Crystal record: Ag4TeS7 (P1)

This crystal was derived from AgS2 (Cc) by replacing 12.5% of the S by Te in an ordered pattern.

PBEsol: plane-wave DFT (our DFT code), gave the structure
HSE06: hybrid DFT (our DFT code), at the PBEsol geometry
PET-OMat-S: machine-learned potential, relaxed for itself

Computing times, on virtual CPUs of a shared AMD EPYC server
Method | k-points | One run
PBEsol (our DFT code) | 5×5×4 | 2.5 min on 1 CPU
OFR2 (VASP) | 5×5×4 | not given
r2SCAN (our DFT code) | 5×5×4 | 2 min on 1 CPU
HSE06 (our DFT code) | 3×3×2 | 1.9 min on 1 CPU
sX-LDA (VASP) | 3×3×2 | not given
HSE06 (VASP) | 3×3×2 | not given
PET-OMat-S | n/a | under 1 s on 1 CPU
One run is the wall time to compute the 12-atom cell from scratch, at fixed geometry with those k-points, plus any analysis of its bands, orbitals and charges, which differs between methods.

Spin-orbit coupling is left out of the properties listed below, though the crystal holds Te. The formation energy's elemental references include the S8 molecule.

The crystal is triclinic (P1). Its primitive cell in extended XYZ format, in Å:
12
Lattice="3.2475 -5.543 -0.1307 3.3174 5.5801 -0.0006 -2.9708 0.0659 7.0968" pbc="T T T"
Te 3.218 -1.569 0.189
S 1.738 1.61 3.922
S 2.139 4.229 1.33
S 3.703 1.414 4.708
S 2.216 0.327 1.156
S 0.778 -0.079 4.618
S 0.906 3.162 5.044
S 2.306 -3.262 1.618
Ag 3.235 -5.145 -0.125
Ag 1.78 5.271 3.566
Ag 1.83 -2.161 3.84
Ag 3.459 2.278 0.295

Ag has 4 S at 2.44 to 2.73 Å; Te has 3 S at 2.35 to 2.41 Å.

At 0 K, PBEsol finds no imaginary vibration at the zone centre.

Property | PBEsol | HSE06 | PET-OMat-S
Band gap (eV) | 1.04 | 2.12 | n/a
Formation energy (eV/atom) | −0.009 | n/a | 0.001
Volume per atom (Å³) | 21.41 | n/a | 24.08
Bulk modulus (GPa) | 32 | n/a | 21
Harmonic-mean electron mass (m_e) | 0.471 | n/a | n/a
Shear modulus (GPa) | 12 | n/a | 9

In PBEsol the gap is nearly direct; the valence edge is mainly S p and Ag d.